Monoclinic Cd3ZnTe4 from first principles

This crystal was modelled from Cd3ZnSe4 (Pm; itself made from CdSe by substitution) by replacing Se by Te.

VASP relaxed the cell in r2SCAN, with PBE PAW potentials (Zn, Cd, Te), a 450 eV cutoff, Gaussian smearing of 0.02 eV. That geometry also served for the hybrid HSE06@PBE (GPAW). A copy was also relaxed with PBEsol (Quantum ESPRESSO) and the machine-learned potential PET-MAD-S 1.6.

Computing times, on virtual CPUs of a shared Intel Xeon server
Method | k-points | One run
r2SCAN (VASP) | 4×6×3 | not given
r2SCAN (GPAW) | 4×6×3 | 9.2 min on 8 CPUs
PBEsol (Quantum ESPRESSO) | 4×6×3 | not given
GLLB-SC (GPAW) | 4×6×3 | 1.8 min on 2 CPUs
HSE06@PBE (GPAW) | 2×3×2 | 1.9 min on 2 CPUs
PET-MAD-S 1.6 | n/a | under 1 s on 1 CPU
One run is the wall time to compute the 8-atom cell from scratch, at fixed geometry with those k-points, plus any analysis of its bands, orbitals and charges, which differs between methods.

Spin-orbit coupling is left out of the properties listed below, though the crystal holds Te.

The crystal is monoclinic (Pm). Its primitive cell in extended XYZ format, in Å:
8
Lattice="7.4775 0.0021 0 0 0 -4.5383 -0.0059 7.8977 0" pbc="T T T"
Zn 0.006 1.316 0
Te 0.893 6.706 0
Te 4.641 5.248 -2.269
Te 0.859 2.519 -2.269
Te 4.821 1.334 0
Cd 3.726 6.634 0
Cd -0.002 5.25 -2.269
Cd 3.7 2.589 -2.269

Zn has 4 Te at 2.66 to 2.71 Å; Cd has 4 Te at 2.81 to 2.86 Å.

Band gap (eV): r2SCAN gives 1.22, HSE06@PBE gives 1.45, PBEsol gives 0.69
Formation energy (eV/atom): r2SCAN gives −0.551, PBEsol gives −0.361, PET-MAD-S 1.6 gives −0.574
Volume per atom (Å³): r2SCAN gives 33.50, PBEsol gives 32.65, PET-MAD-S 1.6 gives 33.42
Bulk modulus (GPa): PET-MAD-S 1.6 gives 40
Harmonic-mean electron mass (m_e): r2SCAN gives 0.099, PBEsol gives 0.064
Harmonic-mean hole mass (m_e): r2SCAN gives 0.27, PBEsol gives 0.17

In r2SCAN the gap is direct; the valence edge is mainly Te p; the conduction edge is mainly Te s, Cd s and Zn s.

At 0 K, PET-MAD-S 1.6 finds no imaginary vibration in a supercell of 64 atoms.